Computed properties of TlSrFCl2 (P21/m)

TlSrFCl2 was built from TlCdFBr2 (P21/m) by replacing Br by Cl, then replacing Cd by Sr.

How was it computed?
r2SCAN+rVV10: meta-GGA DFT (our DFT code), gave the structure
HSE06: hybrid DFT (our DFT code), at the r2SCAN+rVV10 geometry
rVV10: plane-wave DFT (our DFT code), relaxed for itself

Computing times, on virtual CPUs of a shared AMD EPYC server
Method | k-points | One run
r2SCAN+rVV10 (our DFT code) | 4×7×4 | 67 s on 1 CPU
rVV10 (our DFT code) | 4×7×4 | 47 s on 1 CPU
mTASK (VASP) | 4×7×4 | not given
HISS (our DFT code) | 3×4×2 | 69 s on 1 CPU
HSE06 (our DFT code) | 3×4×2 | 58 s on 1 CPU
HSE06+BSE (VASP) | 4×7×3 | not given
One run is the wall time to compute the 10-atom cell from scratch, at fixed geometry with those k-points, plus any analysis of its bands, orbitals and charges, which differs between methods. The time of a method with +BSE in its name includes its semilocal bands and screening, but not the run whose gap it borrows.

Spin-orbit coupling is left out of the properties listed below, though the crystal holds Tl.

Where are the atoms?
data_TlSrFCl2
_symmetry_space_group_name_H-M 'P21/m'
_symmetry_Int_Tables_number 11
_cell_length_a 7.273
_cell_length_b 4.414
_cell_length_c 8.544
_cell_angle_alpha 90
_cell_angle_beta 97.2
_cell_angle_gamma 90
loop_
_atom_site_label
_atom_site_fract_x
_atom_site_fract_y
_atom_site_fract_z
F1 0.0451 0.25 0.152
Cl1 0.7175 0.25 0.4514
Cl2 0.3852 0.75 0.1278
Sr1 0.3135 0.25 0.3245
Tl1 0.1604 0.25 0.869

What is known of its stability?
At 0 K, r2SCAN+rVV10 finds no imaginary vibration at the zone centre.

What does the calculation predict?
Band gap (eV): r2SCAN+rVV10 gives 4.48, HSE06 gives 5.17, rVV10 gives 3.84
Formation energy (eV/atom): r2SCAN+rVV10 gives −2.503, rVV10 gives −2.389
Volume per atom (Å³): r2SCAN+rVV10 gives 27.21, rVV10 gives 27.81
Bulk modulus (GPa): rVV10 gives 22

In r2SCAN+rVV10 the gap is indirect; the valence edge is mainly Tl s, Cl p and F p; the conduction edge is mainly Tl p and Sr s. mTASK in the program VASP disagrees on the band gap, giving 7.04 eV. Excitons were added by the Bethe-Salpeter equation (HSE06+BSE, in VASP), on r2SCAN bands moved rigidly to the gap of HSE06. In tests, such excitons' binding energies lay 10 to 90% above those of published calculations. The ions are held still. In a polar crystal their screening weakens the real binding, at times severalfold if it is well under 1 eV. The equation's k-mesh and limited bands can put its refractive index 5% off, or 10% near the absorption edge. HSE06's gap is often 1 to 3 eV too narrow in a wide-gap crystal, and about 1 eV in a thin film, which puts the excitons too low by as much, and an index up to 15% too high. In HSE06+BSE, the lowest direct exciton's binding energy is 0.87 eV, the lowest bright exciton's energy is 4.46 eV and the mean refractive index at 589 nm is 1.92. The binding energy counts from the smallest direct gap, and that exciton is dark or weak.